Relaxed structures: Hf6PtAl2

In Hf6PtAl2, one Al atom in 6 was replaced by Zn, Ge or Cd. All runs used one cell of 27 atoms, in which the atoms and the lattice relaxed.

Hf6PtAl2 (P-62m), relaxed in HSE06:
{"group": "P-62m", "cell": {"a": 7.936, "c": 3.349}, "sites": [["Al", "2d", "1/3", "2/3", 0.5], ["Hf", "3f", 0, 0.3986, 0], ["Hf", "3g", 0, 0.7335, 0.5], ["Pt", "1a", 0, 0, 0]]}

Hf6PtAl2 (P-62m), relaxed in HSE03:
{"group": "P-62m", "cell": {"a": 7.939, "c": 3.351}, "sites": [["Al", "2d", "1/3", "2/3", 0.5], ["Hf", "3f", 0, 0.6014, 0], ["Hf", "3g", 0, 0.2666, 0.5], ["Pt", "1a", 0, 0, 0]]}

Zn substituting for Al in Hf6PtAl2 (P-62m), 1 in 6, relaxed in r2SCAN:
{"group": "P-6", "cell": {"a": 7.903, "c": 10.024}, "sites": [["Al", "1c", "1/3", "2/3", 0], ["Al", "2h", "1/3", "2/3", 0.3307], ["Al", "2i", "2/3", "1/3", 0.3363], ["Hf", "3j", 0.2684, 0.0003, 0], ["Hf", "3k", 0.0031, 0.6033, 0.5], ["Hf", "6l", 0.2677, 0.0005, 0.3325], ["Hf", "6l", 0.4004, 0.3976, 0.1659], ["Pt", "1b", 0, 0, 0.5], ["Pt", "2g", 0, 0, 0.1662], ["Zn", "1e", "2/3", "1/3", 0]]}

Zn substituting for Al in Hf6PtAl2 (P-62m), 1 in 6, relaxed in PBEsol:
{"group": "P-6", "cell": {"a": 7.856, "c": 9.908}, "sites": [["Al", "1c", "1/3", "2/3", 0], ["Al", "2h", "1/3", "2/3", 0.3306], ["Al", "2i", "2/3", "1/3", 0.3363], ["Hf", "3j", 0.2714, 0.0008, 0], ["Hf", "3k", 0.003, 0.6043, 0.5], ["Hf", "6l", 0.2694, 0.0004, 0.3323], ["Hf", "6l", 0.3992, 0.3963, 0.1659], ["Pt", "1b", 0, 0, 0.5], ["Pt", "2g", 0, 0, 0.1656], ["Zn", "1e", "2/3", "1/3", 0]]}

Zn substituting for Al in Hf6PtAl2 (P-62m), 1 in 6, relaxed in HSE06:
{"group": "P-6", "cell": {"a": 7.93, "c": 10.057}, "sites": [["Al", "1c", "1/3", "2/3", 0], ["Al", "2h", "1/3", "2/3", 0.3329], ["Al", "2i", "2/3", "1/3", 0.3342], ["Hf", "3j", 0.2673, 0.0002, 0], ["Hf", "3k", 0.0012, 0.6026, 0.5], ["Hf", "6l", 0.2672, 0.0007, 0.3325], ["Hf", "6l", 0.3989, 0.3979, 0.1665], ["Pt", "1b", 0, 0, 0.5], ["Pt", "2g", 0, 0, 0.1665], ["Zn", "1e", "2/3", "1/3", 0]]}

Ge substituting for Al in Hf6PtAl2 (P-62m), 1 in 6, relaxed in r2SCAN:
{"group": "P-6", "cell": {"a": 7.886, "c": 10.054}, "sites": [["Al", "1c", "1/3", "2/3", 0], ["Al", "2h", "1/3", "2/3", 0.3252], ["Al", "2i", "2/3", "1/3", 0.3457], ["Ge", "1e", "2/3", "1/3", 0], ["Hf", "3j", 0, 0.2677, 0], ["Hf", "3k", 0.0091, 0.6053, 0.5], ["Hf", "6l", 0.0011, 0.2659, 0.3335], ["Hf", "6l", 0.4052, 0.397, 0.1668], ["Pt", "1b", 0, 0, 0.5], ["Pt", "2g", 0, 0, 0.165]]}

Ge substituting for Al in Hf6PtAl2 (P-62m), 1 in 6, relaxed in PBEsol:
{"group": "P-6", "cell": {"a": 7.838, "c": 9.955}, "sites": [["Al", "1c", "1/3", "2/3", 0], ["Al", "2h", "1/3", "2/3", 0.3256], ["Al", "2i", "2/3", "1/3", 0.3445], ["Ge", "1e", "2/3", "1/3", 0], ["Hf", "3j", 0.2697, 0.0002, 0], ["Hf", "3k", 0.0082, 0.6058, 0.5], ["Hf", "6l", 0.0012, 0.2676, 0.3336], ["Hf", "6l", 0.4041, 0.396, 0.1667], ["Pt", "1b", 0, 0, 0.5], ["Pt", "2g", 0, 0, 0.1647]]}

Ge substituting for Al in Hf6PtAl2 (P-62m), 1 in 6, relaxed in HSE06:
{"group": "P-6", "cell": {"a": 7.907, "c": 10.079}, "sites": [["Al", "1c", "1/3", "2/3", 0], ["Al", "2h", "1/3", "2/3", 0.3262], ["Al", "2i", "2/3", "1/3", 0.3444], ["Ge", "1e", "2/3", "1/3", 0], ["Hf", "3j", 0.2667, 0, 0], ["Hf", "3k", 0.0076, 0.6052, 0.5], ["Hf", "6l", 0.0012, 0.2654, 0.3337], ["Hf", "6l", 0.4044, 0.3969, 0.1664], ["Pt", "1b", 0, 0, 0.5], ["Pt", "2g", 0, 0, 0.1654]]}

Cd substituting for Al in Hf6PtAl2 (P-62m), 1 in 6, relaxed in r2SCAN:
{"group": "P-6", "cell": {"a": 7.937, "c": 10.046}, "sites": [["Al", "1c", "1/3", "2/3", 0], ["Al", "2h", "1/3", "2/3", 0.342], ["Al", "2i", "2/3", "1/3", 0.3314], ["Cd", "1e", "2/3", "1/3", 0], ["Hf", "3j", 0.0039, 0.2665, 0], ["Hf", "3k", 0.4003, 0.3962, 0.5], ["Hf", "6l", 0.0077, 0.6061, 0.1716], ["Hf", "6l", 0.2679, 0.0009, 0.3328], ["Pt", "1b", 0, 0, 0.5], ["Pt", "2g", 0, 0, 0.1681]]}

Cd substituting for Al in Hf6PtAl2 (P-62m), 1 in 6, relaxed in PBEsol:
{"group": "P-6", "cell": {"a": 7.889, "c": 9.935}, "sites": [["Al", "1c", "1/3", "2/3", 0], ["Al", "2h", "1/3", "2/3", 0.3413], ["Al", "2i", "2/3", "1/3", 0.3317], ["Cd", "1e", "2/3", "1/3", 0], ["Hf", "3j", 0.0035, 0.2681, 0], ["Hf", "3k", 0.3988, 0.3949, 0.5], ["Hf", "6l", 0.0071, 0.607, 0.1716], ["Hf", "6l", 0.27, 0.0006, 0.333], ["Pt", "1b", 0, 0, 0.5], ["Pt", "2g", 0, 0, 0.1685]]}

Cd substituting for Al in Hf6PtAl2 (P-62m), 1 in 6, relaxed in HSE06:
{"group": "P-6", "cell": {"a": 7.962, "c": 10.084}, "sites": [["Al", "1c", "1/3", "2/3", 0], ["Al", "2h", "1/3", "2/3", 0.3438], ["Al", "2i", "2/3", "1/3", 0.3318], ["Cd", "1e", "2/3", "1/3", 0], ["Hf", "3j", 0.0041, 0.2676, 0], ["Hf", "3k", 0.4009, 0.3966, 0.5], ["Hf", "6l", 0.0078, 0.607, 0.1738], ["Hf", "6l", 0.2664, 0.0011, 0.3322], ["Pt", "1b", 0, 0, 0.5], ["Pt", "2g", 0, 0, 0.1661]]}

Cd substituting for Al in Hf6PtAl2 (P-62m), 1 in 6, relaxed in HSE03:
{"group": "P-6", "cell": {"a": 7.965, "c": 10.086}, "sites": [["Al", "1c", "1/3", "2/3", 0], ["Al", "2h", "1/3", "2/3", 0.3431], ["Al", "2i", "2/3", "1/3", 0.3314], ["Cd", "1e", "2/3", "1/3", 0], ["Hf", "3j", 0.0041, 0.2668, 0], ["Hf", "3k", 0.4006, 0.3963, 0.5], ["Hf", "6l", 0.0079, 0.6068, 0.1729], ["Hf", "6l", 0.2668, 0.001, 0.3325], ["Pt", "1b", 0, 0, 0.5], ["Pt", "2g", 0, 0, 0.1671]]}
